Relaxed structures: Ga3AlN4

One point defect at a time was put into Ga3AlN4: Al vacancy; Ga-on-Al antisite; H interstitial. The perfect cell has 32 atoms. Its lattice was held, and the atoms relaxed.

A neutral Al vacancy in Ga3AlN4 (P-43m), 32-atom cell, spin-polarized, relaxed in PBEsol (VASP):
{"group": "I-43m", "cell": {"a": 8.933}, "sites": [["Al", "6b", 0, 0, 0.5], ["Ga", "24g", 0.0029, 0.2502, 0.2502], ["N", "8c", 0.1371, 0.1371, 0.8629], ["N", "24g", 0.122, 0.3778, 0.6222]]}

A neutral Ga-on-Al antisite in Ga3AlN4 (P-43m), 32-atom cell, relaxed in PBEsol (VASP):
{"group": "I-43m", "cell": {"a": 8.933}, "sites": [["Al", "6b", 0, 0, 0.5], ["Ga", "2a", 0, 0, 0], ["Ga", "24g", 0.0002, 0.2507, 0.2507], ["N", "8c", 0.1255, 0.1255, 0.8745], ["N", "24g", 0.1222, 0.1222, 0.3774]]}

A neutral H interstitial in Ga3AlN4 (P-43m), 32-atom cell, relaxed in PBEsol (VASP):
33
Lattice="4.4663 4.4663 4.4663 -4.4663 4.4663 -4.4663 -4.4663 -4.4663 4.4663" pbc="T T T"
Ga -4.484 2.254 -2.214
Ga -2.254 4.493 -2.212
N -5.585 1.121 -1.068
N -1.108 1.105 -1.085
N -3.394 3.399 -1.073
N -1.131 5.573 -1.049
Al -4.488 0.023 0.022
Al -0.029 0.017 0.028
Ga -2.252 2.254 0.018
Al -0.028 4.483 0.029
H -4.876 2.661 0.41
N -5.473 3.3 1.007
N -5.581 -1.063 1.115
N -1.114 -1.072 1.12
N -3.398 1.121 1.119
N 1.049 1.106 1.131
N -1.12 3.394 1.114
N 1.085 5.571 1.108
Ga -4.495 -2.204 2.247
Ga -2.252 0.024 2.257
Ga -0.029 2.263 2.252
Ga -2.257 4.491 2.252
Ga 2.162 4.532 2.304
Ga -4.423 2.194 2.38
N -3.415 -1.056 3.381
N -1.127 1.137 3.385
N -3.381 3.411 3.415
N 1.077 3.389 3.389
Ga -2.38 -2.272 4.423
Al 0.032 0.125 4.434
Ga -2.247 2.262 4.495
Ga 2.214 2.263 4.495
N 1.081 1.137 5.593
